Sc6ZrTiO2 (Cm)

This crystal was built from Sc3ZrO (Cm) by replacing 50% of the Zr by Hf in an ordered pattern, then replacing Hf by Ti.

The geometry is from r2SCAN (500 eV cutoff) under symmetry constraints. Values from the hybrid HSE06, PBEsol and the machine-learned potential MACE-MPA-0 follow a separate relaxation.

Computing times, on virtual CPUs of a shared AMD EPYC server
Method | k-points | One run
r2SCAN | 6×6×6 | 2.4 min on 1 CPU
PBEsol | 6×6×6 | 97 s on 1 CPU
r2SCAN (second run) | 6×6×6 | 3.3 min on 2 CPUs
HSE06 | 6×6×6 | 3.7 min on 8 CPUs
MACE-MPA-0 | n/a | under 1 s on 1 CPU
PBEsol+DMFT (w2dynamics) | 6×6×6 | not given
One run is the wall time to compute the 10-atom cell from scratch, at fixed geometry with those k-points, plus any analysis of its bands, orbitals and charges, which differs between methods. DMFT's k-points and times are for primitive cells, which can have fewer atoms, and one run covers its bands and all the iterations of its loop.

HSE06 tends to make a metal's bands too wide and its moments too large, so a GGA is often nearer to measurement. The density of states is a broadened average over interpolated bands, and can be 20% or more from the value at the Fermi level itself.

Property | Method and value
Formation energy (eV/atom) | r2SCAN gives −1.243, HSE06 gives −1.184, PBEsol gives −1.192, MACE-MPA-0 gives −1.196
Volume per atom (Å³) | r2SCAN gives 18.61, HSE06 gives 18.64, PBEsol gives 17.93, MACE-MPA-0 gives 18.58
Bulk modulus (GPa) | r2SCAN gives 90, PBEsol gives 92, MACE-MPA-0 gives 92
Density of states at E_F (states/eV per atom) | r2SCAN gives 1.10, HSE06 gives 0.70, PBEsol gives 1.16
Shear modulus (GPa) | r2SCAN gives 49, PBEsol gives 50, MACE-MPA-0 gives 49
Debye temperature from elasticity (K) | r2SCAN gives 441, PBEsol gives 444, MACE-MPA-0 gives 443
Highest phonon at Γ (cm⁻¹) | PBEsol gives 481, MACE-MPA-0 gives 456

It has no band gap in r2SCAN. It has none in HSE06 either. Dynamical mean-field theory (PBEsol+DMFT in w2dynamics; U = 4.6 eV and J = 0.57 eV on Ti d; a static U of 8 eV on O p) describes the paramagnet at 600 K. Such results depend on U and J, and some true Mott insulators stay metals. The paramagnet is a Fermi liquid. It has a mass enhancement of 1.1 and no large unscreened d moment.

At 0 K, PBEsol finds no imaginary vibration at the zone centre.

Monoclinic, Cm (No. 8), with a = 10.256 Å, b = 6.429 Å, c = 5.644 Å, β = 90.1°
O 2a (0.1308, 0, 0.693), 2a (0.8722, 0, 0.690)
Sc 2a (0.9998, 0, 0), 2a (0.2476, 0, 0.364), 4b (0.0018, 0.248, 0.532), 4b (0.2516, 0.254, 0.841)
Ti 2a (0.5038, 0, 0.041)
Zr 2a (0.7496, 0, 0.350)